Relaxed structures: Ta2NbRu6Pt3

Hydrostatic pressure was applied to Ta2NbRu6Pt3. The atoms and the lattice relaxed at each pressure.

Ta2NbRu6Pt3 (C2/m), relaxed in TM (VASP):
{"group": "C2/m", "cell": {"a": 9.458, "b": 5.533, "c": 6.735, "beta": 91.02}, "sites": [["Nb", "2a", 0, 0, 0], ["Pt", "2b", 0, 0.5, 0], ["Pt", "4i", 0.1669, 0, 0.6664], ["Ru", "4e", 0.25, 0.25, 0], ["Ru", "8j", 0.0832, 0.2501, 0.3333], ["Ta", "4i", 0.1667, 0.5, 0.6672]]}

Ta2NbRu6Pt3 (C2/m), relaxed in r2SCAN+rVV10+SOC (our DFT code):
{"group": "C2/m", "cell": {"a": 9.443, "b": 5.524, "c": 6.724, "beta": 91.01}, "sites": [["Nb", "2a", 0, 0, 0], ["Pt", "2b", 0, 0.5, 0], ["Pt", "4i", 0.167, 0, 0.6661], ["Ru", "4e", 0.25, 0.25, 0], ["Ru", "8j", 0.0831, 0.2502, 0.3335], ["Ta", "4i", 0.1667, 0.5, 0.6673]]}

Ta2NbRu6Pt3 (C2/m), relaxed in HSEsol (our DFT code):
{"group": "C2/m", "cell": {"a": 9.363, "b": 5.485, "c": 6.672, "beta": 91.15}, "sites": [["Nb", "2a", 0, 0, 0], ["Pt", "2b", 0, 0.5, 0], ["Pt", "4i", 0.1669, 0, 0.6664], ["Ru", "4e", 0.25, 0.25, 0], ["Ru", "8j", 0.0831, 0.25, 0.3332], ["Ta", "4i", 0.1667, 0.5, 0.6672]]}

Ta2NbRu6Pt3 (C2/m), relaxed in HSE06 (our DFT code):
{"group": "C2/m", "cell": {"a": 9.425, "b": 5.52, "c": 6.716, "beta": 91.14}, "sites": [["Nb", "2a", 0, 0, 0], ["Pt", "2b", 0, 0.5, 0], ["Pt", "4i", 0.1669, 0, 0.6664], ["Ru", "4e", 0.25, 0.25, 0], ["Ru", "8j", 0.0831, 0.25, 0.3332], ["Ta", "4i", 0.1667, 0.5, 0.6672]]}

Ta2NbRu6Pt3 (C2/m), at 2 GPa, relaxed in r2SCAN (our DFT code):
{"group": "C2/m", "cell": {"a": 9.451, "b": 5.53, "c": 6.731, "beta": 91.03}, "sites": [["Nb", "2a", 0, 0, 0], ["Pt", "2b", 0, 0.5, 0], ["Pt", "4i", 0.167, 0, 0.6662], ["Ru", "4e", 0.25, 0.25, 0], ["Ru", "8j", 0.0832, 0.2501, 0.3334], ["Ta", "4i", 0.1666, 0.5, 0.6672]]}

Ta2NbRu6Pt3 (C2/m), at 2 GPa, relaxed in PBEsol (our DFT code):
{"group": "C2/m", "cell": {"a": 9.405, "b": 5.503, "c": 6.698, "beta": 91.03}, "sites": [["Nb", "2a", 0, 0, 0], ["Pt", "2b", 0, 0.5, 0], ["Pt", "4i", 0.1668, 0, 0.6664], ["Ru", "4e", 0.25, 0.25, 0], ["Ru", "8j", 0.0832, 0.25, 0.3333], ["Ta", "4i", 0.1667, 0.5, 0.6672]]}

Ta2NbRu6Pt3 (C2/m), at 2 GPa, relaxed in r2SCAN+rVV10+SOC (our DFT code):
{"group": "C2/m", "cell": {"a": 9.423, "b": 5.512, "c": 6.71, "beta": 91.02}, "sites": [["Nb", "2a", 0, 0, 0], ["Pt", "2b", 0, 0.5, 0], ["Pt", "4i", 0.167, 0, 0.6661], ["Ru", "4e", 0.25, 0.25, 0], ["Ru", "8j", 0.0832, 0.2501, 0.3334], ["Ta", "4i", 0.1667, 0.5, 0.6672]]}

Ta2NbRu6Pt3 (C2/m), at 2 GPa, relaxed in HSEsol (our DFT code):
{"group": "C2/m", "cell": {"a": 9.345, "b": 5.474, "c": 6.659, "beta": 91.14}, "sites": [["Nb", "2a", 0, 0, 0], ["Pt", "2b", 0, 0.5, 0], ["Pt", "4i", 0.1669, 0, 0.6664], ["Ru", "4e", 0.25, 0.25, 0], ["Ru", "8j", 0.0832, 0.2497, 0.333], ["Ta", "4i", 0.1666, 0.5, 0.6671]]}

Ta2NbRu6Pt3 (C2/m), at 2 GPa, relaxed in HSE06 (our DFT code):
{"group": "C2/m", "cell": {"a": 9.405, "b": 5.509, "c": 6.701, "beta": 91.14}, "sites": [["Nb", "2a", 0, 0, 0], ["Pt", "2b", 0, 0.5, 0], ["Pt", "4i", 0.1669, 0, 0.6664], ["Ru", "4e", 0.25, 0.25, 0], ["Ru", "8j", 0.0831, 0.2499, 0.3331], ["Ta", "4i", 0.1667, 0.5, 0.6672]]}

Ta2NbRu6Pt3 (C2/m), at 4 GPa, relaxed in r2SCAN (our DFT code):
{"group": "C2/m", "cell": {"a": 9.43, "b": 5.519, "c": 6.716, "beta": 91.04}, "sites": [["Nb", "2a", 0, 0, 0], ["Pt", "2b", 0, 0.5, 0], ["Pt", "4i", 0.167, 0, 0.6662], ["Ru", "4e", 0.25, 0.25, 0], ["Ru", "8j", 0.0832, 0.2501, 0.3333], ["Ta", "4i", 0.1666, 0.5, 0.6672]]}

Ta2NbRu6Pt3 (C2/m), at 4 GPa, relaxed in PBEsol (our DFT code):
{"group": "C2/m", "cell": {"a": 9.385, "b": 5.492, "c": 6.684, "beta": 91.04}, "sites": [["Nb", "2a", 0, 0, 0], ["Pt", "2b", 0, 0.5, 0], ["Pt", "4i", 0.1668, 0, 0.6664], ["Ru", "4e", 0.25, 0.25, 0], ["Ru", "8j", 0.0832, 0.25, 0.3332], ["Ta", "4i", 0.1667, 0.5, 0.6671]]}

Ta2NbRu6Pt3 (C2/m), at 4 GPa, relaxed in r2SCAN+rVV10+SOC (our DFT code):
{"group": "C2/m", "cell": {"a": 9.403, "b": 5.501, "c": 6.696, "beta": 91.02}, "sites": [["Nb", "2a", 0, 0, 0], ["Pt", "2b", 0, 0.5, 0], ["Pt", "4i", 0.167, 0, 0.6662], ["Ru", "4e", 0.25, 0.25, 0], ["Ru", "8j", 0.0832, 0.2501, 0.3334], ["Ta", "4i", 0.1667, 0.5, 0.6672]]}

Ta2NbRu6Pt3 (C2/m), at 4 GPa, relaxed in HSEsol (our DFT code):
{"group": "C2/m", "cell": {"a": 9.326, "b": 5.463, "c": 6.646, "beta": 91.14}, "sites": [["Nb", "2a", 0, 0, 0], ["Pt", "2b", 0, 0.5, 0], ["Pt", "4i", 0.1669, 0, 0.6664], ["Ru", "4e", 0.25, 0.25, 0], ["Ru", "8j", 0.0832, 0.2498, 0.333], ["Ta", "4i", 0.1666, 0.5, 0.6671]]}

Ta2NbRu6Pt3 (C2/m), at 4 GPa, relaxed in HSE06 (our DFT code):
{"group": "C2/m", "cell": {"a": 9.385, "b": 5.498, "c": 6.688, "beta": 91.14}, "sites": [["Nb", "2a", 0, 0, 0], ["Pt", "2b", 0, 0.5, 0], ["Pt", "4i", 0.1669, 0, 0.6664], ["Ru", "4e", 0.25, 0.25, 0], ["Ru", "8j", 0.0831, 0.2499, 0.3331], ["Ta", "4i", 0.1667, 0.5, 0.6672]]}

Ta2NbRu6Pt3 (C2/m), at 6 GPa, relaxed in r2SCAN (our DFT code):
{"group": "C2/m", "cell": {"a": 9.411, "b": 5.507, "c": 6.702, "beta": 91.05}, "sites": [["Nb", "2a", 0, 0, 0], ["Pt", "2b", 0, 0.5, 0], ["Pt", "4i", 0.1669, 0, 0.6662], ["Ru", "4e", 0.25, 0.25, 0], ["Ru", "8j", 0.0832, 0.2501, 0.3333], ["Ta", "4i", 0.1666, 0.5, 0.6672]]}

Ta2NbRu6Pt3 (C2/m), at 6 GPa, relaxed in PBEsol (our DFT code):
{"group": "C2/m", "cell": {"a": 9.366, "b": 5.481, "c": 6.67, "beta": 91.04}, "sites": [["Nb", "2a", 0, 0, 0], ["Pt", "2b", 0, 0.5, 0], ["Pt", "4i", 0.1668, 0, 0.6665], ["Ru", "4e", 0.25, 0.25, 0], ["Ru", "8j", 0.0832, 0.25, 0.3332], ["Ta", "4i", 0.1667, 0.5, 0.6671]]}

Ta2NbRu6Pt3 (C2/m), at 6 GPa, relaxed in r2SCAN+rVV10+SOC (our DFT code):
{"group": "C2/m", "cell": {"a": 9.383, "b": 5.49, "c": 6.683, "beta": 91.03}, "sites": [["Nb", "2a", 0, 0, 0], ["Pt", "2b", 0, 0.5, 0], ["Pt", "4i", 0.167, 0, 0.6662], ["Ru", "4e", 0.25, 0.25, 0], ["Ru", "8j", 0.0832, 0.2501, 0.3334], ["Ta", "4i", 0.1667, 0.5, 0.6672]]}

Ta2NbRu6Pt3 (C2/m), at 6 GPa, relaxed in HSEsol (our DFT code):
{"group": "C2/m", "cell": {"a": 9.309, "b": 5.453, "c": 6.633, "beta": 91.15}, "sites": [["Nb", "2a", 0, 0, 0], ["Pt", "2b", 0, 0.5, 0], ["Pt", "4i", 0.1669, 0, 0.6664], ["Ru", "4e", 0.25, 0.25, 0], ["Ru", "8j", 0.0832, 0.2498, 0.333], ["Ta", "4i", 0.1666, 0.5, 0.6671]]}

Ta2NbRu6Pt3 (C2/m), at 6 GPa, relaxed in HSE06 (our DFT code):
{"group": "C2/m", "cell": {"a": 9.366, "b": 5.487, "c": 6.674, "beta": 91.15}, "sites": [["Nb", "2a", 0, 0, 0], ["Pt", "2b", 0, 0.5, 0], ["Pt", "4i", 0.1669, 0, 0.6664], ["Ru", "4e", 0.25, 0.25, 0], ["Ru", "8j", 0.0831, 0.2499, 0.3331], ["Ta", "4i", 0.1667, 0.5, 0.6671]]}

Ta2NbRu6Pt3 (C2/m), at 8 GPa, relaxed in r2SCAN (our DFT code):
{"group": "C2/m", "cell": {"a": 9.391, "b": 5.497, "c": 6.689, "beta": 91.05}, "sites": [["Nb", "2a", 0, 0, 0], ["Pt", "2b", 0, 0.5, 0], ["Pt", "4i", 0.1669, 0, 0.6662], ["Ru", "4e", 0.25, 0.25, 0], ["Ru", "8j", 0.0832, 0.25, 0.3333], ["Ta", "4i", 0.1666, 0.5, 0.6672]]}

Ta2NbRu6Pt3 (C2/m), at 8 GPa, relaxed in PBEsol (our DFT code):
{"group": "C2/m", "cell": {"a": 9.347, "b": 5.47, "c": 6.657, "beta": 91.05}, "sites": [["Nb", "2a", 0, 0, 0], ["Pt", "2b", 0, 0.5, 0], ["Pt", "4i", 0.1668, 0, 0.6665], ["Ru", "4e", 0.25, 0.25, 0], ["Ru", "8j", 0.0832, 0.25, 0.3332], ["Ta", "4i", 0.1667, 0.5, 0.6671]]}

Ta2NbRu6Pt3 (C2/m), at 8 GPa, relaxed in TM (VASP):
{"group": "C2/m", "cell": {"a": 9.379, "b": 5.488, "c": 6.679, "beta": 91.04}, "sites": [["Nb", "2a", 0, 0, 0], ["Pt", "2b", 0, 0.5, 0], ["Pt", "4i", 0.1668, 0, 0.6664], ["Ru", "4e", 0.25, 0.25, 0], ["Ru", "8j", 0.0832, 0.25, 0.3332], ["Ta", "4i", 0.1667, 0.5, 0.6671]]}

Ta2NbRu6Pt3 (C2/m), at 8 GPa, relaxed in r2SCAN+rVV10+SOC (our DFT code):
{"group": "C2/m", "cell": {"a": 9.365, "b": 5.48, "c": 6.67, "beta": 91.04}, "sites": [["Nb", "2a", 0, 0, 0], ["Pt", "2b", 0, 0.5, 0], ["Pt", "4i", 0.167, 0, 0.6662], ["Ru", "4e", 0.25, 0.25, 0], ["Ru", "8j", 0.0832, 0.2501, 0.3334], ["Ta", "4i", 0.1667, 0.5, 0.6671]]}

Ta2NbRu6Pt3 (C2/m), at 8 GPa, relaxed in HSEsol (our DFT code):
{"group": "C2/m", "cell": {"a": 9.291, "b": 5.444, "c": 6.621, "beta": 91.15}, "sites": [["Nb", "2a", 0, 0, 0], ["Pt", "2b", 0, 0.5, 0], ["Pt", "4i", 0.1669, 0, 0.6664], ["Ru", "4e", 0.25, 0.25, 0], ["Ru", "8j", 0.0832, 0.2498, 0.333], ["Ta", "4i", 0.1666, 0.5, 0.6671]]}

Ta2NbRu6Pt3 (C2/m), at 8 GPa, relaxed in HSE06 (our DFT code):
{"group": "C2/m", "cell": {"a": 9.348, "b": 5.476, "c": 6.661, "beta": 91.15}, "sites": [["Nb", "2a", 0, 0, 0], ["Pt", "2b", 0, 0.5, 0], ["Pt", "4i", 0.1669, 0, 0.6665], ["Ru", "4e", 0.25, 0.25, 0], ["Ru", "8j", 0.0831, 0.2499, 0.3331], ["Ta", "4i", 0.1667, 0.5, 0.6671]]}
